Relaxed structures from a DFT study of interstitial Cu in GeAsSe (Pnna)

They can include metastable forms and reference structures, such as a clean host or a free molecule. Learned potentials proposed many of the starting structures, and made any amorphous part.

A periodic cell (As16CuGe16Se16, charge +1), relaxed in r2SCAN+rVV10:
49
Lattice="10.1717 0 0 0 10.1885 0 0 0 11.9088" pbc="T T T"
Cu 3.806 10.182 0.421
Se 2.248 1.5 1.312
Se 7.24 1.608 1.337
Se 0.422 8.544 1.315
Se 5.4 8.67 1.275
As 2.972 5.917 1.547
As 8.067 5.903 1.517
As 4.718 4.19 1.565
As 9.805 4.189 1.567
Ge 6.368 0.021 2.845
Ge 1.266 10.129 2.849
Ge 3.633 2.541 3.025
Ge 8.672 2.547 2.997
Ge 4.021 7.617 2.983
Ge 9.143 7.59 2.951
Ge 6.39 5.077 3.148
Ge 1.282 5.089 3.165
As 9.75 0.85 4.409
As 8.024 9.247 4.391
As 2.932 9.26 4.447
As 4.681 0.852 4.456
Se 2.155 3.462 4.636
Se 5.523 6.734 4.597
Se 7.284 3.52 4.673
Se 0.362 6.665 4.657
Se 7.963 6.681 7.248
Se 4.698 3.507 7.268
Se 9.804 3.509 7.265
Se 2.887 6.684 7.252
As 2.106 0.925 7.452
As 7.261 0.93 7.511
As 0.376 9.334 7.503
As 5.537 9.337 7.454
Ge 8.88 5.103 8.738
Ge 3.79 5.103 8.759
Ge 1.034 2.567 8.949
Ge 6.145 2.59 8.928
Ge 1.455 7.639 8.9
Ge 6.568 7.65 8.919
Ge 3.807 0.021 8.977
Ge 8.889 0.013 9.127
As 0.355 5.996 10.35
As 5.454 5.991 10.348
As 2.102 4.271 10.373
As 7.203 4.269 10.37
Se 4.586 1.641 10.539
Se 3.016 8.581 10.515
Se 9.803 1.598 10.616
Se 7.964 8.608 10.596

A periodic cell (As16CuGe16Se16, charge +3), relaxed in r2SCAN+rVV10:
49
Lattice="10.1717 0 0 0 10.1885 0 0 0 11.9088" pbc="T T T"
Cu 3.889 0.036 0.422
Se 2.229 1.474 1.341
Se 7.226 1.53 1.315
Se 0.477 8.462 1.317
Se 5.375 8.594 1.325
As 8.045 5.853 1.532
As 4.711 4.127 1.607
As 9.787 4.144 1.577
As 2.97 5.867 1.592
Ge 9.133 7.545 2.932
Ge 1.264 10.069 2.863
Ge 6.356 10.161 2.861
Ge 8.655 2.477 2.981
Ge 3.638 2.475 3.069
Ge 3.991 7.544 3.061
Ge 1.262 5.03 3.179
Ge 6.378 5.008 3.18
As 9.752 0.806 4.408
As 8.033 9.21 4.372
As 4.689 0.794 4.503
As 2.915 9.231 4.482
Se 5.526 6.665 4.642
Se 2.138 3.408 4.656
Se 7.276 3.428 4.671
Se 0.323 6.61 4.658
Se 9.837 3.654 7.248
Se 2.908 6.748 7.255
Se 8.044 6.839 7.313
Se 4.732 3.543 7.359
As 2.129 0.998 7.468
As 7.316 1.021 7.542
As 0.386 9.421 7.483
As 5.586 9.435 7.463
Ge 3.827 5.205 8.783
Ge 8.921 5.208 8.772
Ge 1.077 2.7 8.921
Ge 1.466 7.734 8.886
Ge 3.843 0.104 8.969
Ge 6.218 2.652 8.999
Ge 6.636 7.797 8.967
Ge 8.951 0.128 9.151
As 5.508 6.098 10.341
As 2.136 4.374 10.385
As 7.241 4.365 10.41
As 0.397 6.107 10.367
Se 3.07 8.627 10.483
Se 4.552 1.733 10.566
Se 9.876 1.73 10.607
Se 7.972 8.804 10.674

A periodic cell (As16CuGe16Se16, charge -1), relaxed in r2SCAN+rVV10:
49
Lattice="10.1717 0 0 0 10.1885 0 0 0 11.9088" pbc="T T T"
Cu 3.638 10.131 0.413
Se 2.162 1.543 1.336
As 4.648 4.367 1.272
Se 0.386 8.641 1.349
Se 7.172 1.573 1.445
Se 5.365 8.758 1.363
As 8.161 5.918 1.466
As 2.89 6.055 1.456
As 9.822 4.129 1.563
Ge 1.265 0.005 2.917
Ge 3.88 2.507 2.933
Ge 6.32 5.113 2.924
Ge 8.638 2.555 3.036
Ge 9.16 7.6 2.965
Ge 3.951 7.651 2.981
Ge 6.295 0.036 3.051
Ge 1.339 5.062 3.108
As 9.736 0.895 4.481
Se 2.299 3.49 4.545
Se 5.496 6.692 4.503
As 2.879 9.222 4.52
As 8.058 9.226 4.453
Se 7.175 3.611 4.58
Se 0.369 6.607 4.625
As 4.628 0.749 4.76
As 5.632 9.463 7.207
Se 9.832 3.622 7.33
As 2.094 0.961 7.445
Se 4.778 3.622 7.386
Se 2.994 6.658 7.37
Se 7.931 6.732 7.367
As 7.35 1.014 7.486
As 0.396 9.323 7.492
Ge 3.917 0.048 8.818
Ge 8.867 5.177 8.836
Ge 1.513 7.679 8.923
Ge 1.058 2.607 8.961
Ge 6.23 2.604 8.972
Ge 3.888 5.135 8.986
Ge 6.421 7.744 9.036
Ge 8.915 0.012 9.124
As 0.397 6.069 10.4
Se 3.181 8.594 10.434
Se 4.662 1.578 10.501
As 7.308 4.192 10.493
As 2.082 4.282 10.45
Se 9.859 1.594 10.614
As 5.564 5.902 10.635
Se 8.069 8.639 10.644

A periodic cell (As16CuGe16Se16, atomic moments summing to 0.6 μB), relaxed in r2SCAN+rVV10:
49
Lattice="10.1717 0 0 0 10.1885 0 0 0 11.9088" pbc="T T T"
Cu 3.668 10.129 0.441
Se 2.189 1.55 1.343
Se 0.406 8.603 1.329
Se 5.385 8.713 1.325
Se 7.21 1.606 1.39
As 4.695 4.299 1.433
As 8.122 5.918 1.5
As 2.941 5.994 1.516
As 9.823 4.164 1.571
Ge 6.337 0.037 2.942
Ge 1.264 10.168 2.891
Ge 3.759 2.54 2.991
Ge 8.657 2.561 3.022
Ge 6.362 5.113 3.05
Ge 3.987 7.645 2.999
Ge 9.153 7.611 2.958
Ge 1.312 5.086 3.145
As 8.038 9.247 4.428
As 9.742 0.88 4.45
As 2.908 9.258 4.497
As 4.659 0.805 4.602
Se 2.237 3.489 4.598
Se 7.243 3.582 4.638
Se 0.365 6.653 4.643
Se 5.517 6.732 4.564
Se 4.747 3.571 7.342
Se 9.832 3.572 7.32
Se 2.936 6.682 7.31
Se 7.966 6.71 7.317
As 5.602 9.407 7.351
As 2.117 0.952 7.479
As 7.321 0.979 7.504
As 0.395 9.345 7.492
Ge 8.888 5.148 8.808
Ge 3.887 0.045 8.923
Ge 3.841 5.134 8.872
Ge 1.488 7.678 8.91
Ge 1.065 2.604 8.981
Ge 6.202 2.604 8.96
Ge 6.529 7.71 8.974
Ge 8.928 0.042 9.132
As 7.258 4.246 10.444
As 2.115 4.29 10.437
As 0.4 6.046 10.38
Se 4.664 1.615 10.541
As 5.519 5.968 10.476
Se 3.123 8.576 10.476
Se 9.851 1.614 10.642
Se 8.021 8.655 10.62

A periodic cell (As16CuGe16Se16, charge +2, atomic moments summing to 0.7 μB), relaxed in r2SCAN+rVV10:
49
Lattice="10.1717 0 0 0 10.1885 0 0 0 11.9088" pbc="T T T"
Cu 3.814 0.015 0.446
Se 2.22 1.527 1.345
Se 7.259 1.571 1.315
Se 0.459 8.523 1.33
Se 5.401 8.642 1.306
As 8.076 5.895 1.546
As 4.721 4.175 1.583
As 9.815 4.181 1.573
As 2.978 5.906 1.576
Ge 6.373 0.018 2.85
Ge 1.268 10.121 2.873
Ge 8.674 2.528 2.983
Ge 4.002 7.6 3.029
Ge 9.15 7.589 2.962
Ge 3.651 2.529 3.052
Ge 1.281 5.078 3.184
Ge 6.386 5.062 3.165
As 9.755 0.853 4.421
As 8.032 9.253 4.39
As 4.704 0.847 4.484
As 2.936 9.273 4.475
Se 2.164 3.452 4.649
Se 5.524 6.718 4.623
Se 7.287 3.49 4.666
Se 0.357 6.659 4.673
Se 4.717 3.528 7.341
Se 9.817 3.578 7.28
Se 2.901 6.719 7.256
Se 7.998 6.753 7.287
As 2.127 0.956 7.491
As 7.306 0.975 7.545
As 0.386 9.38 7.484
As 5.573 9.388 7.452
Ge 3.819 5.175 8.786
Ge 8.899 5.159 8.768
Ge 1.468 7.699 8.89
Ge 6.607 7.73 8.949
Ge 3.851 0.054 8.983
Ge 1.063 2.639 8.954
Ge 6.205 2.627 8.981
Ge 8.948 0.076 9.151
As 2.127 4.33 10.389
As 7.228 4.326 10.413
As 0.389 6.06 10.355
As 5.49 6.056 10.363
Se 3.056 8.597 10.502
Se 4.577 1.694 10.562
Se 9.854 1.669 10.636
Se 7.978 8.718 10.639

A periodic cell (As16CuGe16Se16, charge +2, atomic moments summing to 0.7 μB), relaxed in r2SCAN+rVV10:
49
Lattice="10.1717 0 0 0 10.1885 0 0 0 11.9088" pbc="T T T"
Se 2.24 1.507 1.218
Se 0.35 8.561 1.219
Se 5.617 8.551 1.315
Se 7.129 1.637 1.381
As 4.734 4.165 1.502
As 9.823 4.168 1.509
As 3.002 5.902 1.456
As 8.078 5.895 1.488
Ge 1.272 10.145 2.704
Ge 3.605 2.494 2.91
Ge 4.02 7.597 2.897
Ge 9.144 7.597 2.909
Ge 6.348 10.172 2.905
Ge 8.757 2.522 2.976
Ge 6.393 5.046 3.098
Ge 1.321 5.074 3.088
As 2.903 9.25 4.324
As 4.629 0.846 4.428
As 9.851 0.846 4.381
As 8.097 9.282 4.381
Se 5.489 6.687 4.544
Se 2.222 3.483 4.573
Se 7.33 3.499 4.614
Se 0.411 6.663 4.574
Se 9.888 3.529 7.199
Se 2.934 6.66 7.214
Se 8.047 6.722 7.2
Se 4.68 3.429 7.261
As 7.287 0.875 7.378
As 0.493 9.322 7.425
As 5.508 9.314 7.388
As 2.218 0.926 7.506
Ge 3.831 5.09 8.722
Ge 8.948 5.113 8.671
Ge 6.237 2.559 8.829
Ge 6.568 7.632 8.811
Ge 1.075 2.586 8.923
Ge 1.563 7.657 8.887
Ge 8.971 0.026 8.971
Ge 3.878 10.157 9.05
As 2.135 4.281 10.35
As 7.261 4.259 10.273
As 0.407 6.009 10.29
As 5.513 5.984 10.287
Se 9.753 1.633 10.532
Se 8.025 8.622 10.501
Se 4.864 1.53 10.577
Se 2.97 8.605 10.568
Cu 6.578 0.069 11.435

A periodic cell (As16CuGe16Se16, charge +1), relaxed in r2SCAN+rVV10:
49
Lattice="10.1717 0 0 0 10.1885 0 0 0 11.9088" pbc="T T T"
Se 2.18 1.587 1.339
Se 7.209 1.584 1.335
Se 0.402 8.576 1.298
Se 5.429 8.563 1.312
As 8.11 5.907 1.465
As 4.674 4.189 1.554
As 9.825 4.15 1.562
As 2.922 5.908 1.555
Ge 6.341 10.148 2.816
Ge 1.262 10.177 2.805
Ge 3.975 7.626 2.948
Ge 9.14 7.606 2.93
Ge 3.595 2.525 3.009
Ge 8.677 2.505 2.967
Ge 6.403 5.089 3.046
Ge 1.269 5.054 3.19
As 4.668 0.831 4.424
As 9.738 0.835 4.405
As 8.015 9.242 4.392
As 2.904 9.272 4.425
Se 7.25 3.542 4.624
Se 0.333 6.658 4.644
Se 5.597 6.752 4.557
Se 2.215 3.502 4.689
Cu 6.088 5.271 6.429
Se 9.738 3.515 7.292
Se 4.724 3.587 7.284
Se 7.851 6.646 7.289
Se 2.879 6.704 7.282
As 2.095 0.928 7.51
As 7.205 0.919 7.528
As 0.364 9.349 7.51
As 5.452 9.354 7.532
Ge 3.736 5.141 8.824
Ge 8.843 5.086 8.807
Ge 1.464 7.683 8.938
Ge 0.973 2.562 8.972
Ge 6.126 2.571 8.999
Ge 6.489 7.691 9.011
Ge 3.75 0.035 9.112
Ge 8.862 0.021 9.129
As 2.047 4.259 10.397
As 7.163 4.271 10.434
As 0.336 6.026 10.356
As 5.405 6.004 10.419
Se 9.734 1.612 10.639
Se 4.583 1.693 10.578
Se 2.872 8.628 10.61
Se 7.995 8.587 10.61

A periodic cell (As16CuGe16Se16, charge +1), relaxed in r2SCAN+rVV10:
49
Lattice="10.1717 0 0 0 10.1885 0 0 0 11.9088" pbc="T T T"
Se 0.402 8.592 1.331
Se 5.432 8.576 1.333
Se 2.182 1.595 1.384
Se 7.222 1.593 1.363
As 8.126 5.912 1.51
As 4.689 4.189 1.589
As 9.846 4.161 1.589
As 2.945 5.915 1.58
Ge 6.331 10.168 2.84
Ge 1.265 10.185 2.852
Ge 3.608 2.528 3.05
Ge 8.692 2.514 2.992
Ge 3.986 7.641 2.97
Ge 9.144 7.625 2.965
Ge 6.415 5.095 3.083
Ge 1.284 5.077 3.217
As 9.752 0.86 4.45
As 8.018 9.277 4.409
As 4.691 0.854 4.483
As 2.93 9.291 4.455
Se 7.276 3.545 4.65
Se 5.626 6.785 4.579
Se 2.226 3.523 4.717
Se 0.34 6.675 4.676
Cu 5.966 5.34 6.48
Se 9.758 3.533 7.302
Se 2.889 6.701 7.318
Se 7.83 6.659 7.301
Se 4.685 3.56 7.351
As 2.108 0.946 7.538
As 0.374 9.357 7.513
As 7.191 0.91 7.56
As 5.431 9.346 7.554
Ge 8.847 5.105 8.806
Ge 3.736 5.147 8.888
Ge 0.98 2.588 8.995
Ge 6.143 2.572 9.039
Ge 1.469 7.709 8.956
Ge 6.493 7.706 9.043
Ge 8.881 0.034 9.14
Ge 3.761 0.062 9.149
As 2.023 4.293 10.44
As 7.186 4.288 10.447
As 0.319 6.062 10.369
As 5.42 6.012 10.463
Se 4.629 1.684 10.637
Se 8.025 8.592 10.618
Se 2.853 8.666 10.638
Se 9.738 1.636 10.652

A periodic cell (As16CuGe16Se16, atomic moments summing to 0.6 μB), relaxed in r2SCAN+rVV10:
49
Lattice="10.1717 0 0 0 10.1885 0 0 0 11.9088" pbc="T T T"
Se 7.256 1.551 1.302
Se 5.449 8.579 1.265
Se 1.969 1.654 1.436
As 9.765 4.231 1.45
Se 0.41 8.614 1.357
As 4.73 4.152 1.529
As 3.003 5.897 1.463
As 8.037 5.96 1.483
Ge 6.365 10.146 2.784
Ge 8.747 2.494 2.947
Ge 4.042 7.595 2.913
Ge 3.639 2.517 2.997
Ge 1.28 5.063 3.042
Ge 9.103 7.599 2.962
Ge 1.213 10.161 2.974
Ge 6.399 5.062 3.111
As 4.718 0.841 4.415
As 2.985 9.246 4.411
As 7.97 9.218 4.42
As 9.686 0.798 4.564
Se 2.197 3.517 4.598
Se 7.313 3.495 4.603
Se 0.392 6.635 4.576
Se 5.442 6.64 4.587
Se 9.781 3.497 7.332
Se 4.775 3.568 7.27
Se 8.052 6.64 7.267
Se 2.907 6.735 7.315
As 0.471 9.4 7.304
As 2.224 0.949 7.397
As 5.571 9.344 7.446
As 7.276 0.974 7.488
Ge 3.825 5.132 8.769
Ge 1.149 2.579 8.883
Ge 8.94 5.112 8.853
Ge 1.384 7.679 8.922
Ge 6.644 7.665 8.884
Ge 3.877 0.053 9.003
Ge 6.158 2.61 8.957
Ge 8.977 10.175 8.97
As 5.492 6.05 10.337
As 2.188 4.221 10.385
As 7.194 4.297 10.418
As 0.439 5.918 10.467
Se 8.095 8.609 10.52
Se 9.935 1.511 10.57
Se 4.719 1.619 10.578
Se 2.955 8.676 10.564
Cu 1.601 0.215 11.409

A periodic cell (As16CuGe16Se16, charge -1), relaxed in r2SCAN+rVV10:
49
Lattice="10.1717 0 0 0 10.1885 0 0 0 11.9088" pbc="T T T"
Cu 1.082 2.995 0.286
As 4.63 4.353 1.249
Se 2.431 1.374 1.285
Se 5.482 8.625 1.348
Se 0.34 8.659 1.296
Se 7.155 1.56 1.425
As 8.135 5.944 1.429
As 2.86 6.022 1.446
As 9.8 4.152 1.719
Ge 1.274 0.01 2.839
Ge 6.302 5.118 2.905
Ge 3.982 7.641 2.908
Ge 9.152 7.622 2.942
Ge 3.907 2.522 2.981
Ge 6.294 10.147 2.993
Ge 8.582 2.516 3.056
Ge 1.374 5.076 3.181
As 2.872 9.192 4.444
As 8.072 9.246 4.441
As 9.768 0.903 4.45
Se 5.4 6.606 4.512
Se 2.227 3.404 4.56
Se 7.134 3.607 4.573
Se 0.359 6.647 4.627
As 4.634 0.694 4.708
Se 9.738 3.65 7.195
Se 7.784 6.714 7.318
As 5.526 9.411 7.257
As 2.125 0.942 7.411
Se 4.719 3.555 7.394
Se 2.995 6.58 7.361
As 0.422 9.312 7.426
As 7.272 0.937 7.452
Ge 0.973 2.615 8.788
Ge 8.786 5.173 8.752
Ge 3.856 0.035 8.93
Ge 1.523 7.673 8.875
Ge 6.192 2.537 8.969
Ge 3.895 5.091 8.999
Ge 8.901 10.14 9.045
Ge 6.37 7.739 9.065
As 1.934 4.264 10.328
As 0.307 6.094 10.306
As 7.291 4.156 10.447
Se 9.772 1.681 10.498
Se 2.949 8.661 10.49
Se 4.763 1.508 10.557
Se 8.124 8.59 10.606
As 5.526 5.859 10.668

A periodic cell (As16CuGe16Se16, charge -1), relaxed in r2SCAN+rVV10:
49
Lattice="10.1717 0 0 0 10.1885 0 0 0 11.9088" pbc="T T T"
Se 7.106 1.55 1.233
As 9.669 4.223 1.249
Se 5.478 8.455 1.332
Se 0.384 8.615 1.297
Se 2.083 1.474 1.374
As 2.985 5.831 1.413
As 7.951 5.964 1.391
As 4.697 4.048 1.49
Ge 8.825 2.38 2.824
Ge 9.107 7.55 2.832
Ge 6.287 10.168 2.752
Ge 1.174 4.984 2.892
Ge 3.956 7.534 2.9
Ge 3.547 2.451 2.964
Ge 6.397 4.952 3.035
Ge 1.185 10.126 2.962
As 7.963 9.164 4.258
As 4.652 0.791 4.418
As 2.938 9.175 4.422
Se 7.361 3.426 4.512
Se 2.075 3.481 4.522
Se 0.33 6.552 4.476
Se 5.184 6.315 4.599
As 9.687 0.674 4.696
Cu 6.601 7.859 5.662
Se 4.726 3.554 7.245
As 0.459 9.382 7.222
Se 9.877 3.545 7.26
Se 2.781 6.67 7.304
Se 8.153 6.755 7.327
As 2.208 0.901 7.385
As 7.265 0.925 7.428
As 5.613 9.264 7.462
Ge 3.787 5.133 8.748
Ge 8.998 0.006 8.926
Ge 1.145 2.538 8.886
Ge 6.126 2.546 8.877
Ge 8.983 5.031 8.861
Ge 1.333 7.686 9.018
Ge 6.682 7.662 8.985
Ge 3.806 10.135 9.005
As 7.192 4.193 10.342
As 5.504 5.982 10.323
As 2.232 4.141 10.396
Se 4.769 1.504 10.521
Se 9.869 1.552 10.494
As 0.451 5.801 10.537
Se 3.077 8.536 10.547
Se 8.122 8.671 10.557

A periodic cell (As32CuGe32Se32, charge +1), relaxed in r2SCAN+rVV10:
97
Lattice="10.1717 10.1885 0 10.1717 -10.1885 0 10.1717 0 -11.9088" pbc="T T T"
Cu 13.995 -0.006 -11.465
Se 20.727 -1.607 -10.613
Se 25.81 -1.607 -10.614
Se 15.584 -1.535 -10.609
Se 12.412 1.52 -10.598
Se 17.446 1.589 -10.593
Se 22.539 1.587 -10.607
Se 27.623 1.587 -10.606
Se 20.732 8.582 -10.599
As 14.88 -5.973 -10.367
As 19.961 -5.974 -10.367
As 13.131 -4.231 -10.372
As 18.224 -4.236 -10.379
As 23.302 -4.234 -10.375
As 14.881 4.213 -10.365
As 19.971 4.214 -10.366
As 18.217 5.954 -10.374
Ge 11.439 -0.046 -9.064
Ge 16.558 0.031 -9.068
Ge 21.632 -0.007 -9.126
Ge 26.709 -0.009 -9.126
Ge 18.848 -7.638 -8.938
Ge 14.179 -2.562 -8.905
Ge 19.32 -2.559 -8.945
Ge 24.392 -2.55 -8.947
Ge 23.949 2.544 -8.943
Ge 13.814 2.562 -8.903
Ge 18.868 2.555 -8.935
Ge 19.302 7.627 -8.938
Ge 16.549 -5.097 -8.771
Ge 21.625 -5.083 -8.769
Ge 16.547 5.099 -8.761
Ge 21.629 5.094 -8.759
As 8.031 -0.883 -7.516
As 13.126 -0.879 -7.461
As 18.234 -0.882 -7.505
As 23.301 -0.875 -7.517
As 9.767 0.877 -7.504
As 14.874 0.881 -7.472
As 19.969 0.879 -7.523
As 25.046 0.872 -7.521
Se 17.452 -6.67 -7.267
Se 10.558 -3.492 -7.272
Se 20.724 -3.503 -7.265
Se 15.69 -3.448 -7.304
Se 12.327 3.476 -7.297
Se 17.448 3.503 -7.274
Se 22.549 3.512 -7.275
Se 15.631 6.689 -7.277
Se 7.991 -3.501 -4.662
Se 13.078 -3.518 -4.654
Se 14.868 3.509 -4.656
Se 19.951 3.497 -4.665
Se 14.885 -6.716 -4.641
Se 18.144 -3.511 -4.641
Se 9.803 3.51 -4.641
Se 13.055 6.696 -4.644
As 5.52 -0.866 -4.471
As 22.427 0.877 -4.481
As 10.567 -0.876 -4.41
As 15.643 -0.871 -4.4
As 20.695 -0.883 -4.418
As 7.258 0.888 -4.427
As 12.306 0.878 -4.403
As 17.383 0.883 -4.411
Ge 8.886 -5.094 -3.171
Ge 13.978 -5.104 -3.16
Ge 13.969 5.099 -3.16
Ge 8.887 5.096 -3.149
Ge 11.204 -7.635 -3.007
Ge 6.576 -2.539 -3.006
Ge 11.669 -2.549 -2.994
Ge 16.737 -2.544 -2.978
Ge 6.173 2.562 -2.998
Ge 11.216 2.557 -2.974
Ge 16.288 2.564 -2.99
Ge 11.617 7.636 -3
Ge 3.804 0.017 -2.942
Ge 8.909 0.006 -2.804
Ge 13.98 0.012 -2.798
Ge 19.048 0.013 -2.802
As 12.29 -5.96 -1.567
As 10.551 -4.21 -1.575
As 15.634 -4.215 -1.557
As 17.388 4.235 -1.562
As 15.648 5.983 -1.576
As 7.216 4.234 -1.533
As 12.304 4.239 -1.546
As 10.552 5.981 -1.542
Se 3.003 -1.597 -1.396
Se 4.613 1.622 -1.384
Se 9.818 -8.596 -1.322
Se 7.959 -1.566 -1.328
Se 13.069 -1.588 -1.324
Se 18.148 -1.582 -1.317
Se 9.797 1.606 -1.311
Se 14.884 1.613 -1.316

A periodic cell (As32CuGe32Se32, charge -1), relaxed in r2SCAN+rVV10:
97
Lattice="10.1717 10.1885 0 10.1717 -10.1885 0 10.1717 0 -11.9088" pbc="T T T"
Cu 13.886 -0.105 -11.333
Se 25.807 -1.526 -10.656
As 14.75 4.378 -10.666
Se 20.656 -1.517 -10.602
Se 22.533 1.624 -10.593
Se 27.639 1.611 -10.587
As 23.195 -4.09 -10.459
Se 12.405 1.51 -10.499
Se 17.272 1.517 -10.468
Se 20.748 8.576 -10.528
As 19.96 -5.949 -10.353
As 18.213 -4.214 -10.356
Se 15.52 -1.547 -10.419
As 19.91 4.174 -10.362
As 18.235 5.987 -10.423
As 14.869 -5.958 -10.331
As 13.099 -4.235 -10.306
Ge 26.719 0.011 -9.117
Ge 21.582 0.059 -9.102
Ge 24.34 -2.467 -9.031
Ge 11.477 -0.059 -8.983
Ge 16.418 5.126 -8.987
Ge 18.885 -7.631 -8.925
Ge 19.295 -2.522 -8.921
Ge 18.743 2.559 -8.918
Ge 23.951 2.552 -8.921
Ge 19.286 7.616 -8.914
Ge 21.659 -5.056 -8.782
Ge 14.125 -2.634 -8.753
Ge 16.427 0.018 -8.807
Ge 14.019 2.587 -8.847
Ge 16.556 -5.095 -8.741
Ge 21.573 5.037 -8.743
As 8.03 -0.872 -7.501
As 23.279 -0.835 -7.531
As 9.776 0.89 -7.47
As 19.914 0.933 -7.49
As 25.051 0.885 -7.509
As 18.246 -0.887 -7.409
Se 17.284 3.592 -7.36
Se 15.572 6.694 -7.415
Se 17.471 -6.679 -7.26
Se 20.722 -3.472 -7.285
As 13.022 -1.004 -7.31
Se 12.294 3.489 -7.329
Se 10.488 -3.575 -7.237
Se 15.691 -3.515 -7.204
Se 22.544 3.492 -7.244
As 14.749 0.727 -7.133
Se 14.839 3.564 -4.698
Se 19.986 3.567 -4.66
Se 7.971 -3.468 -4.647
Se 18.175 -3.496 -4.561
As 15.727 -0.779 -4.631
Se 9.779 3.506 -4.568
Se 13.015 6.713 -4.619
Se 14.921 -6.683 -4.464
Se 13.197 -3.563 -4.526
As 17.442 0.973 -4.488
As 5.492 -0.853 -4.436
As 10.578 -0.906 -4.392
As 20.684 -0.868 -4.393
As 7.245 0.884 -4.372
As 12.264 0.896 -4.442
As 22.428 0.886 -4.433
Ge 8.901 -5.045 -3.156
Ge 13.945 5.109 -3.155
Ge 16.306 2.615 -3.073
Ge 8.843 5.097 -3.078
Ge 11.204 -7.604 -2.987
Ge 6.549 -2.532 -2.987
Ge 11.732 -2.542 -2.963
Ge 14.054 0.017 -2.981
Ge 11.578 7.644 -2.965
Ge 14.062 -5.094 -2.913
Ge 16.59 -2.533 -2.934
Ge 3.791 0.019 -2.88
Ge 6.193 2.514 -2.863
Ge 11.209 2.534 -2.943
Ge 8.912 -0.034 -2.785
Ge 19.002 0.037 -2.814
As 17.38 4.248 -1.583
As 15.629 5.986 -1.565
As 12.249 -5.966 -1.48
As 10.56 -4.17 -1.541
As 12.302 4.229 -1.527
As 10.546 5.975 -1.499
Se 2.981 -1.608 -1.352
Se 13.178 -1.523 -1.384
Se 14.913 1.603 -1.435
As 7.286 4.145 -1.399
Se 9.785 -8.558 -1.342
Se 7.934 -1.586 -1.295
Se 18.171 -1.55 -1.32
Se 9.818 1.539 -1.274
Se 4.622 1.56 -1.277
As 15.724 -4.311 -1.241

A periodic cell (As32CuGe32Se32, atomic moments summing to 0.6 μB), relaxed in r2SCAN+rVV10:
97
Lattice="10.1717 10.1885 0 10.1717 -10.1885 0 10.1717 0 -11.9088" pbc="T T T"
Cu 13.882 -0.094 -11.45
Se 20.701 -1.566 -10.655
Se 25.816 -1.571 -10.685
Se 22.532 1.609 -10.652
Se 27.635 1.597 -10.662
Se 15.549 -1.532 -10.581
Se 12.4 1.52 -10.611
Se 17.368 1.563 -10.607
As 14.822 4.313 -10.554
Se 20.728 8.579 -10.625
As 23.257 -4.153 -10.462
As 14.875 -5.968 -10.411
As 19.959 -5.959 -10.409
As 13.115 -4.237 -10.404
As 18.219 -4.222 -10.418
As 19.936 4.195 -10.415
As 18.221 5.972 -10.449
Ge 21.61 0.026 -9.16
Ge 26.718 0.007 -9.178
Ge 11.45 -0.052 -9.086
Ge 18.858 -7.633 -8.987
Ge 19.305 -2.535 -8.984
Ge 24.377 -2.506 -9.03
Ge 16.492 0.038 -9.012
Ge 18.804 2.553 -8.981
Ge 23.947 2.552 -8.988
Ge 19.291 7.623 -8.977
Ge 14.147 -2.591 -8.896
Ge 13.906 2.575 -8.939
Ge 16.488 5.11 -8.908
Ge 16.55 -5.1 -8.811
Ge 21.636 -5.052 -8.823
Ge 21.601 5.072 -8.808
As 8.033 -0.869 -7.563
As 23.298 -0.847 -7.571
As 19.941 0.904 -7.559
As 25.054 0.887 -7.57
As 18.229 -0.877 -7.518
As 9.774 0.891 -7.543
As 13.08 -0.932 -7.447
As 14.817 0.801 -7.366
Se 12.324 3.499 -7.372
Se 17.378 3.544 -7.357
Se 15.608 6.69 -7.381
Se 17.462 -6.67 -7.312
Se 10.531 -3.524 -7.31
Se 15.687 -3.477 -7.322
Se 20.706 -3.485 -7.312
Se 22.543 3.508 -7.317
Se 7.999 -3.496 -4.711
Se 13.129 -3.531 -4.663
Se 9.817 3.523 -4.67
Se 14.865 3.529 -4.713
Se 19.974 3.521 -4.714
Se 13.051 6.707 -4.679
Se 14.913 -6.702 -4.621
Se 18.167 -3.507 -4.649
As 5.527 -0.858 -4.515
As 20.704 -0.866 -4.458
As 15.689 -0.842 -4.534
As 7.271 0.888 -4.455
As 12.309 0.885 -4.465
As 17.412 0.916 -4.493
As 22.445 0.888 -4.515
As 10.582 -0.881 -4.449
Ge 8.912 -5.073 -3.214
Ge 8.888 5.094 -3.163
Ge 13.97 5.107 -3.202
Ge 14.028 -5.091 -3.122
Ge 6.583 -2.535 -3.058
Ge 16.305 2.58 -3.066
Ge 11.221 -7.619 -3.049
Ge 11.708 -2.54 -3.032
Ge 16.709 -2.534 -2.997
Ge 3.821 0.024 -2.974
Ge 6.197 2.547 -2.993
Ge 11.226 2.554 -3.015
Ge 11.609 7.645 -3.036
Ge 14.023 0.011 -2.913
Ge 19.042 0.031 -2.853
Ge 8.925 0 -2.839
As 12.297 -5.959 -1.586
As 10.577 -4.191 -1.611
As 12.315 4.235 -1.58
As 17.401 4.242 -1.623
As 10.565 5.982 -1.566
As 15.658 5.987 -1.625
As 15.68 -4.24 -1.483
As 7.25 4.21 -1.525
Se 9.824 -8.577 -1.377
Se 3.03 -1.613 -1.443
Se 7.954 -1.566 -1.368
Se 13.119 -1.561 -1.387
Se 18.182 -1.567 -1.356
Se 4.653 1.587 -1.391
Se 14.9 1.611 -1.405
Se 9.813 1.599 -1.343
